Relaxed structures: PdSe2

One point defect at a time was put into PdSe2: Pd vacancy; Se-on-Pd antisite. The perfect cell has 24 atoms. Its lattice was held, and the atoms relaxed.

A neutral Se-on-Pd antisite in PdSe2 (Pa-3), 24-atom cell, relaxed in PBE (GPAW):
{"group": "R-3", "cell": {"a": 8.866, "c": 21.717}, "sites": [["Pd", "3b", 0, 0, 0.5], ["Pd", "9d", 0, 0.5, 0.5], ["Pd", "9e", 0, 0.5, 0], ["Se", "3a", 0, 0, 0], ["Se", "6c", 0, 0, 0.1934], ["Se", "6c", 0, 0, 0.3056], ["Se", "18f", 0.016, 0.2727, 0.0677], ["Se", "18f", 0.0161, 0.2581, 0.5648]]}
